Tetragonal SrFe9Ge4 from first principles

The starting structure is that of SrCu9Ge4 (I4/mcm), with Cu replaced by Fe.

Method
VASP relaxed the atoms and the lattice in PBE, with PBE PAW potentials (Fe_pv, Ge_d, Sr_sv), a 520 eV cutoff, Gaussian smearing of 0.1 eV and 5×5×5 k-points along the computed cell's own vectors. The spins are collinear and spin–orbit coupling is left out, so no moment has an orbital part. An atom's moment is the part within a sphere round it, so the atoms' moments needn't add up to the cell's. In a test, such moments on V to Ni lay typically 0.2 to 0.4 μB from measured ordered moments.

Computing times, on virtual CPUs of a shared server
Method | k-points | Work | Runs | Total CPU time
PBE (VASP) | 5×5×5 | 1 cell of 28 atoms, relaxed | 2 | 3.7 h
A total includes any relaxation, mostly from another method's geometry, and further runs for band edges, spin states, other properties or references, whose cells and meshes can differ.

The PBE formation energy is against the pure elements, each relaxed by the same method, and has no fitted corrections. In a test on known compounds, such values lay typically 0.05 eV per atom from measured enthalpies, and over 0.18 in one case of ten. It doesn't show whether the crystal is stable against other compounds.

Structure
The crystal is tetragonal (I4/mcm). Its 28-atom cell in JSON:
{"lattice_angstrom": [[-4.0655, 4.0655, 5.9671], [4.0655, -4.0655, 5.9671], [4.0655, 4.0655, -5.9671]], "species": ["Fe", "Fe", "Fe", "Fe", "Fe", "Fe", "Fe", "Fe", "Fe", "Fe", "Fe", "Fe", "Fe", "Fe", "Fe", "Fe", "Fe", "Fe", "Ge", "Ge", "Ge", "Ge", "Ge", "Ge", "Ge", "Ge", "Sr", "Sr"], "fractional": [[0.0646, 0.5646, 0.2801], [0.7155, 0.2155, 0.2801], [0.9354, 0.4354, 0.7199], [0.4354, 0.7155, 0.5], [0.2155, 0.9354, 0.5], [0.5646, 0.2845, 0.5], [0.7845, 0.0646, 0.5], [0.2845, 0.7845, 0.7199], [0.438, 0.2974, 0.7354], [0.7974, 0.938, 0.7354], [0.0, 0.5, 0.5], [0.5, 0.0, 0.5], [0.562, 0.7026, 0.2646], [0.7026, 0.438, 0.1406], [0.2974, 0.562, 0.8594], [0.938, 0.2026, 0.1406], [0.062, 0.7974, 0.8594], [0.2026, 0.062, 0.2646], [0.8093, 0.3093, 0.8656], [0.5563, 0.0563, 0.8656], [0.1907, 0.6907, 0.1344], [0.6907, 0.5563, 0.5], [0.0563, 0.1907, 0.5], [0.3093, 0.4437, 0.5], [0.9437, 0.8093, 0.5], [0.4437, 0.9437, 0.1344], [0.25, 0.25, 0.0], [0.75, 0.75, 0.0]]}

Spin moments in μB, in the same order of atoms:
PBE: 2.00 2.00 2.00 2.00 2.00 2.00 2.00 2.00 2.15 2.15 2.08 2.08 2.15 2.15 2.15 2.15 2.15 2.15 −0.11 −0.11 −0.11 −0.11 −0.11 −0.11 −0.11 −0.11 −0.06 −0.06

Results
Net spin moment of the 28-atom cell: PBE gives 35.60 μB
Formation energy: PBE gives −0.130 eV/atom
Volume: PBE gives 14.09 Å³ per atom

In PBE the state given has parallel spins, and no gap or one of under 0.1 eV. Its spins started with sizes of 3 μB on Fe. The crystal was relaxed from a start with parallel spins. No other order was tried, so the true one is left open. The relaxation kept the symmetry of the atoms and their starting spins. Any distortions of under 0.02 Å were then averaged out.